Relaxed structures: TiNb2Mn3

In TiNb2Mn3, every Nb atom was replaced by V or Ta. Each began in the structure of TiNb2Mn3, and the atoms and the lattice relaxed within its symmetry.

TiV2Mn3 (P4/mmm), spin-polarized, relaxed in PBEsol:
{"group": "P4/mmm", "cell": {"a": 2.866, "c": 8.646}, "sites": [["Mn", "1d", 0.5, 0.5, 0.5], ["Mn", "2h", 0.5, 0.5, 0.1764], ["Ti", "1a", 0, 0, 0], ["V", "2g", 0, 0, 0.3349]]}

TiV2Mn3 (P4/mmm), held on the lattice of TiNb2Mn3, spin-polarized, relaxed in r2SCAN (doubtful):
{"group": "P4/mmm", "cell": {"a": 3.029, "c": 9.058}, "sites": [["Mn", "1d", 0.5, 0.5, 0.5], ["Mn", "2h", 0.5, 0.5, 0.1788], ["Ti", "1a", 0, 0, 0], ["V", "2g", 0, 0, 0.3342]]}

TiV2Mn3 (P4/mmm), held on the lattice of TiNb2Mn3, spin-polarized, relaxed in PBEsol (doubtful):
{"group": "P4/mmm", "cell": {"a": 3.002, "c": 8.984}, "sites": [["Mn", "1d", 0.5, 0.5, 0.5], ["Mn", "2h", 0.5, 0.5, 0.1783], ["Ti", "1a", 0, 0, 0], ["V", "2g", 0, 0, 0.3344]]}
